Relaxed structures: SrPd2P4

The outermost plane of P on both faces of a (100) film of SrPd2P4 was replaced by As or Sb. The film has 21 atoms in its cell. They relaxed, at the in-plane lattice that an earlier step gave it.

A (100) film of SrPd2P4, about 10 Å thick (on the ordered crystal's own axes), relaxed in PBEsol:
21
Lattice="5.6042 0 0 0 6.8831 0 0 0 22.959" pbc="T T F"
P 0 3.442 6.422
P 0 1.912 7.98
P 0 4.971 7.98
Sr 2.802 3.442 8.127
Pd 1.333 0 8.265
Pd 4.271 0 8.265
P 0 3.442 9.544
P 2.802 0 9.954
Sr 0 0 11.48
P 2.802 1.559 11.48
Pd 1.395 3.442 11.48
Pd 4.209 3.442 11.48
P 2.802 5.324 11.48
P 2.802 0 13.005
P 0 3.442 13.415
Pd 1.333 0 14.694
Pd 4.271 0 14.694
Sr 2.802 3.442 14.832
P 0 1.912 14.979
P 0 4.971 14.979
P 0 3.442 16.537

A (100) film of SrPd2P4, about 10 Å thick (on the ordered crystal's own axes), with As for the outermost P, relaxed in PBEsol:
21
Lattice="5.6042 0 0 0 6.8831 0 0 0 23.1162" pbc="T T F"
As 0 3.442 6.362
P 0 1.893 8.067
P 0 4.99 8.067
Sr 2.802 3.442 8.24
Pd 1.337 0 8.352
Pd 4.268 0 8.352
P 0 3.442 9.611
P 2.802 0 10.041
Sr 0 0 11.558
P 2.802 1.561 11.558
Pd 1.391 3.442 11.558
Pd 4.213 3.442 11.558
P 2.802 5.322 11.558
P 2.802 0 13.075
P 0 3.442 13.505
Pd 1.337 0 14.764
Pd 4.268 0 14.764
Sr 2.802 3.442 14.876
P 0 1.893 15.049
P 0 4.99 15.049
As 0 3.442 16.754

A (100) film of SrPd2P4, about 10 Å thick (on the ordered crystal's own axes), with Sb for the outermost P, relaxed in PBEsol:
21
Lattice="5.6042 0 0 0 6.8831 0 0 0 23.1162" pbc="T T F"
Sb 0 3.442 6.123
P 0 1.87 8.074
P 0 5.013 8.074
Sr 2.802 3.442 8.293
Pd 1.341 0 8.365
Pd 4.263 0 8.365
P 0 3.442 9.595
P 2.802 0 10.052
Sr 0 0 11.558
P 2.802 1.564 11.558
Pd 1.386 3.442 11.558
Pd 4.219 3.442 11.558
P 2.802 5.32 11.558
P 2.802 0 13.065
P 0 3.442 13.521
Pd 1.341 0 14.751
Pd 4.263 0 14.751
Sr 2.802 3.442 14.823
P 0 1.87 15.042
P 0 5.013 15.042
Sb 0 3.442 16.993
